Cubic Ti6InPb from first principles

This crystal was derived from Ti6InBi (Pm-3) by replacing Bi by Pb.

Method
The geometry is from r2SCAN (VASP, 450 eV cutoff) under symmetry constraints. Values from PBEsol (VASP) follow a separate relaxation.

Computing times, on virtual CPUs of a shared Intel Xeon server
Method | k-points | One run
r2SCAN (VASP) | 7×7×7 | 3.3 min on 1 CPU
PBEsol (VASP) | 7×7×7 | 86 s on 1 CPU
r2SCAN+rVV10 (VASP) | 7×7×7 | 3.2 min on 1 CPU
One run is the wall time to compute the 8-atom cell from scratch, at fixed geometry with those k-points, plus any analysis of its bands, orbitals and charges, which differs between methods.

The thermal expansion is from quasi-harmonic theory to first order, for the perfect crystal. Against 74 measured crystals, r2SCAN's mean coefficient was typically 10% off, and one time in ten 30% or more. PBEsol's was no worse, at 9% and 21%. The phonons were computed in supercells, with k-meshes of their own and a smearing of 0.3 eV. The learned potential's expansion is only a rough guide: typically 10% off PBEsol's, and at times a third or more. A metal's electrons add a small part, which the learned potential leaves out. The heat capacity is that of harmonic phonons and any free electrons at the static lattice, with the work of expansion. Against 65 measured crystals, the heat capacity in r2SCAN or PBEsol was typically 1.5% off, and one time in ten 5% or more.

Properties
Property | Method and value
Formation energy (eV/atom) | r2SCAN gives −0.155, PBEsol gives −0.150
Volume per atom (Å³) | r2SCAN gives 18.20, PBEsol gives 17.61
Mean linear thermal expansion coefficient at 300 K (10⁻⁶/K) | r2SCAN gives 9.85, PBEsol gives 10.11
Heat capacity at constant pressure at 300 K (J/(K·mol of atoms)) | r2SCAN gives 24.8, PBEsol gives 24.8

It has no band gap in r2SCAN, and the states at the Fermi level are mainly Ti d. The hybrid HSEsol in the program VASP has no result, as it failed a test of convergence.

Stability
At 0 K, r2SCAN finds no imaginary vibration at the zone centre.

Structure
The crystal is cubic (Pm-3). Its primitive cell in POSCAR format:
Ti6InPb
1.0
5.2609 0 0
0 5.2609 0
0 0 5.2609
Ti In Pb
6 1 1
Direct
0.248 0 0.5
0.752 0 0.5
0.5 0.248 0
0.5 0.752 0
0 0.5 0.248
0 0.5 0.752
0 0 0
0.5 0.5 0.5